Relaxed structures: HfMoN2

Hydrostatic pressure was applied to HfMoN2. The atoms and the lattice relaxed at each pressure.

HfMoN2 (P-6m2), relaxed in AM05 (Quantum ESPRESSO):
{"group": "P-6m2", "cell": {"a": 2.925, "c": 5.774}, "sites": [["Hf", "1a", 0, 0, 0], ["Mo", "1b", 0, 0, 0.5], ["N", "2i", "2/3", "1/3", 0.2693]]}

HfMoN2 (P-6m2), relaxed in rev-vdW-DF2 (CP2K):
{"group": "P-6m2", "cell": {"a": 2.954, "c": 5.808}, "sites": [["Hf", "1a", 0, 0, 0], ["Mo", "1b", 0, 0, 0.5], ["N", "2i", "2/3", "1/3", 0.2659]]}

HfMoN2 (P-6m2), at 5 GPa, relaxed in r2SCAN (VASP):
{"group": "P-6m2", "cell": {"a": 2.93, "c": 5.773}, "sites": [["Hf", "1a", 0, 0, 0], ["Mo", "1b", 0, 0, 0.5], ["N", "2i", "2/3", "1/3", 0.2681]]}

HfMoN2 (P-6m2), at 5 GPa, relaxed in PBEsol (VASP):
{"group": "P-6m2", "cell": {"a": 2.911, "c": 5.744}, "sites": [["Hf", "1a", 0, 0, 0], ["Mo", "1b", 0, 0, 0.5], ["N", "2i", "2/3", "1/3", 0.2678]]}

HfMoN2 (P-6m2), at 5 GPa, relaxed in rev-vdW-DF2 (CP2K):
{"group": "P-6m2", "cell": {"a": 2.937, "c": 5.782}, "sites": [["Hf", "1a", 0, 0, 0], ["Mo", "1b", 0, 0, 0.5], ["N", "2i", "2/3", "1/3", 0.2655]]}

HfMoN2 (P-6m2), at 10 GPa, relaxed in r2SCAN (VASP):
{"group": "P-6m2", "cell": {"a": 2.915, "c": 5.749}, "sites": [["Hf", "1a", 0, 0, 0], ["Mo", "1b", 0, 0, 0.5], ["N", "2i", "2/3", "1/3", 0.2677]]}

HfMoN2 (P-6m2), at 10 GPa, relaxed in PBEsol (VASP):
{"group": "P-6m2", "cell": {"a": 2.896, "c": 5.721}, "sites": [["Hf", "1a", 0, 0, 0], ["Mo", "1b", 0, 0, 0.5], ["N", "2i", "2/3", "1/3", 0.2675]]}

HfMoN2 (P-6m2), at 10 GPa, relaxed in rev-vdW-DF2 (CP2K):
{"group": "P-6m2", "cell": {"a": 2.921, "c": 5.757}, "sites": [["Hf", "1a", 0, 0, 0], ["Mo", "1b", 0, 0, 0.5], ["N", "2i", "2/3", "1/3", 0.2652]]}

HfMoN2 (P-6m2), at 15 GPa, relaxed in r2SCAN (VASP):
{"group": "P-6m2", "cell": {"a": 2.9, "c": 5.728}, "sites": [["Hf", "1a", 0, 0, 0], ["Mo", "1b", 0, 0, 0.5], ["N", "2i", "2/3", "1/3", 0.2673]]}

HfMoN2 (P-6m2), at 15 GPa, relaxed in PBEsol (VASP):
{"group": "P-6m2", "cell": {"a": 2.881, "c": 5.701}, "sites": [["Hf", "1a", 0, 0, 0], ["Mo", "1b", 0, 0, 0.5], ["N", "2i", "2/3", "1/3", 0.2672]]}

HfMoN2 (P-6m2), at 15 GPa, relaxed in AM05 (Quantum ESPRESSO):
{"group": "P-6m2", "cell": {"a": 2.879, "c": 5.704}, "sites": [["Hf", "1a", 0, 0, 0], ["Mo", "1b", 0, 0, 0.5], ["N", "2i", "2/3", "1/3", 0.2683]]}

HfMoN2 (P-6m2), at 15 GPa, relaxed in rev-vdW-DF2 (CP2K):
{"group": "P-6m2", "cell": {"a": 2.906, "c": 5.734}, "sites": [["Hf", "1a", 0, 0, 0], ["Mo", "1b", 0, 0, 0.5], ["N", "2i", "2/3", "1/3", 0.2649]]}
